Relaxed structures: CO2

In CO2 at 4 GPa, every O atom was replaced by S or Te. Each began in the structure of CO2, and the atoms and the lattice relaxed at 4 GPa within its symmetry.

CO2 (P42/mnm), at 4 GPa, relaxed in rVV10 (Quantum ESPRESSO):
{"group": "P4_2/mnm", "cell": {"a": 3.905, "c": 4.445}, "sites": [["C", "2a", 0, 0, 0], ["O", "4f", 0.2116, 0.2116, 0]]}

CO2 (P42/mnm), at 4 GPa, relaxed in optB88-vdW (VASP):
{"group": "P4_2/mnm", "cell": {"a": 3.904, "c": 4.457}, "sites": [["C", "2a", 0, 0, 0], ["O", "4f", 0.2122, 0.2122, 0]]}

CS2 (P42/mnm), at 4 GPa, relaxed in optB88-vdW (VASP):
{"group": "P4_2/mnm", "cell": {"a": 4.711, "c": 5.442}, "sites": [["C", "2a", 0, 0, 0], ["S", "4f", 0.2326, 0.2326, 0]]}
